Crystal record: HfPbSi4N8 (Pm)

This crystal was derived from GeSi2N4 (Pm; itself made from Si3N4 by substitution) by replacing 50% of the Ge by Hf in an ordered pattern, then replacing Ge by Pb.

The DFT code relaxed the cell in PBEsol, with the DFT code's soft PAW datasets, plane waves to 420 eV, Gaussian smearing of 0.02 eV. That geometry also served for the hybrid HSE06. A copy was also relaxed with the machine-learned potential PET-OMAD-S.

Computing times, on virtual CPUs of a shared Intel Xeon (Granite Rapids) server
Method | k-points | One run
PBEsol | 4×8×4 | 3.1 min on 1 CPU
r2SCAN+rVV10 | 4×8×4 | 1.7 min on 1 CPU
HSE06 | 2×4×2 | 2.5 min on 1 CPU
PET-OMAD-S | n/a | under 1 s on 1 CPU
One run is the wall time to compute the 14-atom cell from scratch, at fixed geometry with those k-points, plus any analysis of its bands, orbitals and charges, which differs between methods.

A machine-learned potential finds that this structure, once disturbed, distorts and gains at least 11 meV per atom. Spin-orbit coupling is left out of the properties listed below, though the crystal holds Pb.

The crystal is monoclinic (Pm). Its primitive cell in fractional coordinates:
a, b, c = 7.949, 3.078, 7.729 Å; α, β, γ = 90°, 114.63°, 90°
N 0.6811 0 0.3334
N 0.3215 0.5 0.6314
N 0.9588 0 0.7392
N 0.6563 0.5 0.624
N 0.398 0.5 0.0466
N 0.72 0 0.0068
N 0.9863 0.5 0.3115
N 0.2966 0 0.3038
Si 0.7308 0 0.5745
Si 0.8526 0 0.2472
Si 0.443 0 0.1819
Si 0.2318 0.5 0.3861
Hf 0.5841 0.5 0.851
Pb 0.1391 0.5 0.7627

Property | PBEsol | HSE06 | PET-OMAD-S
Band gap (eV) | 1.02 | 2.22 | n/a
Formation energy (eV/atom) | −0.730 | n/a | −0.773
Volume per atom (Å³) | 12.28 | n/a | 12.28
Harmonic-mean electron mass (m_e) | 0.497 | n/a | n/a

In PBEsol the gap is nearly direct; the valence edge is mainly N p; the conduction edge is mainly N p and Pb s. The tight-binding model GFN1-xTB disagrees on the harmonic-mean electron mass, giving 1.745 m_e.

At 0 K, PET-OMAD-S finds it unstable, with imaginary vibration at the zone centre (down to 93i cm⁻¹).